HAlTeO5 (C2/c)

HAlTeO5 was built from HAlSO5 (C2/c) by replacing S by Te.

Method
Structure relaxed by HSE06 in the program VASP. Relaxed separately: r2SCAN (VASP) and the machine-learned potential MACE-MPA-0.

Computing times, on virtual CPUs of a shared Intel Xeon server
Method | k-points | One run
HSE06 (VASP) | 3×3×2 | 6.7 min on 6 CPUs
r2SCAN (VASP) | 5×5×4 | 6 min on 1 CPU
mBJ (VASP) | 5×5×4 | 7 min on 1 CPU
HLE17 (VASP) | 5×5×4 | 32 min on 1 CPU
DSH (VASP) | 3×3×2 | 5.3 min on 6 CPUs
HSE06+BSE (VASP) | 6×6×5 | 50 min on 16 CPUs
MACE-MPA-0 | n/a | under 1 s on 1 CPU
One run is the wall time to compute the 16-atom cell from scratch, at fixed geometry with those k-points, plus any analysis of its bands, orbitals and charges, which differs between methods. One run of DSH (VASP) leaves out the run for its permittivity. Semilocal runs correct the energies, forces and stresses of HSE06 (VASP) for a coarse k-mesh, and a single run's time leaves them out. The time of a method with +BSE in its name includes its semilocal bands and screening, but not the run whose gap it borrows.

Spin-orbit coupling is left out of the properties listed below, though the crystal holds Te. The HSE06 k-mesh is coarse, which can put its gap about 0.05 eV off.

Structure
The crystal is monoclinic (C2/c). Its primitive cell in fractional coordinates:
a, b, c = 5.413, 5.413, 7.346 Å; α, β, γ = 110.18°, 110.18°, 91.1°
H 0.8117 0.1883 0.75
H 0.1883 0.8117 0.25
O 0.9369 0.0631 0.75
O 0.0631 0.9369 0.25
O 0.7376 0.2171 0.0384
O 0.2624 0.7829 0.9616
O 0.7829 0.2624 0.4616
O 0.2171 0.7376 0.5384
O 0.6888 0.7309 0.3455
O 0.3112 0.2691 0.6545
O 0.2691 0.3112 0.1545
O 0.7309 0.6888 0.8455
Al 0 0 0.5
Al 0 0 0
Te 0.374 0.626 0.75
Te 0.626 0.374 0.25

Properties
Property | Method and value
Band gap (eV) | HSE06 gives 3.63, r2SCAN gives 2.20
Formation energy (eV/atom) | HSE06 gives −1.543, r2SCAN gives −1.664, MACE-MPA-0 gives −1.663
Volume per atom (Å³) | HSE06 gives 11.71, r2SCAN gives 11.51, MACE-MPA-0 gives 12.20
Bulk modulus (GPa) | MACE-MPA-0 gives 65
Harmonic-mean electron mass (m_e) | HSE06 gives 0.486, r2SCAN gives 0.483

In HSE06 the gap is indirect; the conduction edge is mainly O p, Te s and O s. The hybrid DSH in the program VASP disagrees on the band gap, giving 5.61 eV. mBJ in the program VASP disagrees on the harmonic-mean electron mass, giving 0.668 m_e. Excitons were added by the Bethe-Salpeter equation (HSE06+BSE, in VASP), on r2SCAN bands moved rigidly to the gap of HSE06. In tests, such excitons' binding energies lay 10 to 90% above those of published calculations. The ions are held still. In a polar crystal their screening weakens the real binding, at times severalfold if it is well under 1 eV. The equation's k-mesh and limited bands can put its refractive index 5% off, or 10% near the absorption edge. HSE06's gap is often 1 to 3 eV too narrow in a wide-gap crystal, and about 1 eV in a thin film, which puts the excitons too low by as much, and an index up to 15% too high. In HSE06+BSE, the lowest direct exciton's binding energy is 0.98 eV and the mean refractive index at 589 nm is 1.89. The binding energy counts from the smallest direct gap, and that exciton is dark or weak.

Stability
At 0 K, MACE-MPA-0 finds no imaginary vibration in a supercell of 64 atoms.